Relaxed structures: HfTiS4

In HfTiS4, every S atom was replaced by Se or Te. Each began in the structure of HfTiS4, and the atoms and the lattice relaxed within its symmetry.

HfTiSe4 (Pc), held on the lattice of HfTiS4, relaxed in PBE (GPAW):
{"group": "Pc", "cell": {"a": 6.039, "b": 5.97, "c": 6.246, "beta": 90.63}, "sites": [["Hf", "2a", 0.7447, 0.285, 0.0632], ["Se", "2a", 0.0027, 0.4136, 0.7402], ["Se", "2a", 0.1559, 0.0845, 0.1052], ["Se", "2a", 0.4811, 0.4173, 0.7525], ["Se", "2a", 0.6466, 0.1035, 0.411], ["Ti", "2a", 0.243, 0.2816, 0.4279]]}
